In2Al2GaAs4Sb (Cm)

This crystal was derived from In2Ga3As4Sb (Cm; itself made from GaAs by substitution) by replacing 66.7% of the Ga by Al in an ordered pattern.

r2SCAN: meta-GGA DFT (VASP), gave the structure
PBEsol: plane-wave DFT (VASP), relaxed for itself
PET-OMAD-S: machine-learned potential, relaxed for itself

Computing times, on virtual CPUs of a shared server
Method | k-points | One run
r2SCAN (VASP) | 6×6×6 | not given
r2SCAN (GPAW) | 6×6×6 | 20 min on 8 CPUs
PBEsol (VASP) | 6×6×6 | not given
PET-OMAD-S | n/a | under 1 s on 1 CPU
One run is the wall time to compute the 10-atom cell from scratch, at fixed geometry with those k-points, plus any analysis of its bands, orbitals and charges, which differs between methods.

The crystal is monoclinic (Cm). Its primitive cell in extended XYZ format, in Å:
10
Lattice="0 -4.2036 0 -6.9469 2.1018 -0.0072 -1.9038 2.1018 -8.9811" pbc="T T T"
Al -1.894 -2.102 -8.877
Al -6.372 0 -3.767
Ga -5.736 2.102 -7.181
As -2.422 0 -0.228
As -8.156 2.102 -7.725
As -5.191 0 -5.924
As -1.848 -2.102 -4.052
In -2.578 0 -5.442
In -3.029 -2.102 -1.695
Sb -5.766 2.102 -2.295

Ga has 4 As at 2.47 to 2.51 Å.

At 0 K, local-orbital PBE in the program CP2K finds it unstable, with imaginary vibration at the zone centre (down to 53i cm⁻¹). Its r2SCAN energy of mixing from In2Ga3As4Sb and In2Al3As4Sb in the Cm structure is +9 meV/atom.

Property | r2SCAN | PBEsol | PET-OMAD-S
Band gap (eV) | 0.84 | 0.36 | n/a
Formation energy (eV/atom) | −0.419 | −0.244 | −0.247
Volume per atom (Å³) | 26.22 | 26.08 | 26.06
Bulk modulus (GPa) | n/a | n/a | 57
Harmonic-mean electron mass (m_e) | 0.064 | 0.034 | n/a
Harmonic-mean hole mass (m_e) | 0.14 | 0.08 | n/a

In r2SCAN the gap is direct; the valence edge is mainly As p and Sb p. The tight-binding model GFN1-xTB has no result, as it failed a test of convergence.